Cu2NiTe3 (P-6m2)

This crystal was built from Cu2CoSe3 (P-6m2; itself made from CuSe by substitution) by replacing Co by Ni, then replacing Se by Te.

We optimised the atoms and lattice with plane-wave PBE, keeping the symmetry. We then ran the hybrid HSEsol and r2SCAN on the result. For comparison we relaxed it with the machine-learned potential SevenNet-0.

Computing times, on virtual CPUs of a shared Intel Xeon (Granite Rapids) server
Method | k-points | One run
PBE | 8×8×2 | 82 s on 12 CPUs
r2SCAN | 8×8×2 | 8.2 min on 2 CPUs
HSEsol | 5×5×1 | 2.9 min on 8 CPUs
SevenNet-0 | n/a | under 1 s on 1 CPU
One run is the wall time to compute the 12-atom cell from scratch, at fixed geometry with those k-points, plus any analysis of its bands, orbitals and charges, which differs between methods.

A machine-learned potential finds that this structure, once disturbed, distorts and gains at least 71 meV per atom. The density of states is a broadened average over interpolated bands, and can be 20% or more from the value at the Fermi level itself. The orbitals' densities at the program's own Fermi level add up to more than the PBE density of states. Two such values in three are over 10% too low, and some by half. The spins were started parallel, and another order may lie lower.

Property | Method and value
Formation energy (eV/atom) | PBE gives 0.020, SevenNet-0 gives −0.008
Spin moment per atom (μB) | PBE gives 0.04, HSEsol gives 0.22, r2SCAN gives 0.13
Volume per atom (Å³) | PBE gives 24.82, SevenNet-0 gives 24.79
Density of states within 0.4 eV of E_F (states/eV per atom) | PBE gives 0.66, r2SCAN gives 0.60

It has no band gap in PBE, and the states at the Fermi level are mainly Te p and Ni d.

At 0 K, SevenNet-0 finds it unstable, with imaginary vibration at the zone centre (down to 104i cm⁻¹).

The crystal is hexagonal (P-6m2). Its primitive cell in POSCAR format:
Cu2NiTe3
1.0
4.2764 0 0
-2.1382 3.7035 0
0 0 18.806
Ni Cu Te
2 4 6
Direct
0.6667 0.3333 0.3645
0.6667 0.3333 0.6355
0.6667 0.3333 0
0.3333 0.6667 0.5
0.3333 0.6667 0.8581
0.3333 0.6667 0.1419
0.6667 0.3333 0.5
0.3333 0.6667 0
0 0 0.3311
0 0 0.8215
0 0 0.1785
0 0 0.6689